Relaxed structures: Hg2OS

In Hg2OS, a fraction x of the Hg atoms was replaced by Mg. Every composition used one cell of 8 atoms with 4 of these sites, and the atoms and the lattice relaxed.

Hg2OS (I-42d), relaxed in HSE06 (VASP):
{"group": "I-42d", "cell": {"a": 5.567, "c": 11.111}, "sites": [["Hg", "8d", 0.2077, 0.75, 0.125], ["O", "4a", 0, 0, 0], ["S", "4b", 0, 0, 0.5]]}

Hg2OS (I-42d), relaxed in vdW-DF-cx (SIESTA):
{"group": "I-42d", "cell": {"a": 5.567, "c": 11.036}, "sites": [["Hg", "8d", 0.2028, 0.75, 0.125], ["O", "4a", 0, 0, 0], ["S", "4b", 0, 0, 0.5]]}

MgHg3O2S2 (C2), relaxed in PBEsol (VASP):
{"group": "C2", "cell": {"a": 11.923, "b": 5.486, "c": 5.369, "beta": 115.37}, "sites": [["Hg", "2b", 0, 0.0882, 0.5], ["Hg", "4c", 0.2435, 0.6079, 0.7851], ["Mg", "2a", 0, 0.6997, 0], ["O", "4c", 0.1154, 0.862, 0.8833], ["S", "4c", 0.119, 0.3862, 0.3461]]}

MgHg3O2S2 (C2), relaxed in HSE06 (VASP):
{"group": "C2", "cell": {"a": 11.931, "b": 5.499, "c": 5.402, "beta": 115.11}, "sites": [["Hg", "2b", 0, 0.084, 0.5], ["Hg", "4c", 0.2454, 0.6097, 0.7859], ["Mg", "2a", 0, 0.6968, 0], ["O", "4c", 0.1149, 0.8612, 0.8843], ["S", "4c", 0.1187, 0.3887, 0.3493]]}

Mg3HgO2S2 (C2), relaxed in r2SCAN (VASP):
{"group": "C2", "cell": {"a": 11.277, "b": 5.215, "c": 5.319, "beta": 116.42}, "sites": [["Hg", "2a", 0, 0.9144, 0], ["Mg", "2b", 0, 0.2998, 0.5], ["Mg", "4c", 0.2469, 0.3861, 0.317], ["O", "4c", 0.1383, 0.1473, 0.4157], ["S", "4c", 0.1323, 0.6095, 0.8636]]}

Mg3HgO2S2 (C2), relaxed in PBEsol (VASP):
{"group": "C2", "cell": {"a": 11.272, "b": 5.223, "c": 5.31, "beta": 116.99}, "sites": [["Hg", "2a", 0, 0.9112, 0], ["Mg", "2b", 0, 0.2978, 0.5], ["Mg", "4c", 0.2462, 0.3864, 0.3171], ["O", "4c", 0.1374, 0.1466, 0.4125], ["S", "4c", 0.1325, 0.6126, 0.8633]]}

Mg3HgO2S2 (C2), relaxed in HSE06 (VASP):
{"group": "C2", "cell": {"a": 11.27, "b": 5.223, "c": 5.316, "beta": 116.57}, "sites": [["Hg", "2a", 0, 0.9124, 0], ["Mg", "2b", 0, 0.3001, 0.5], ["Mg", "4c", 0.2468, 0.3865, 0.3176], ["O", "4c", 0.1372, 0.1461, 0.4122], ["S", "4c", 0.1323, 0.6111, 0.8638]]}
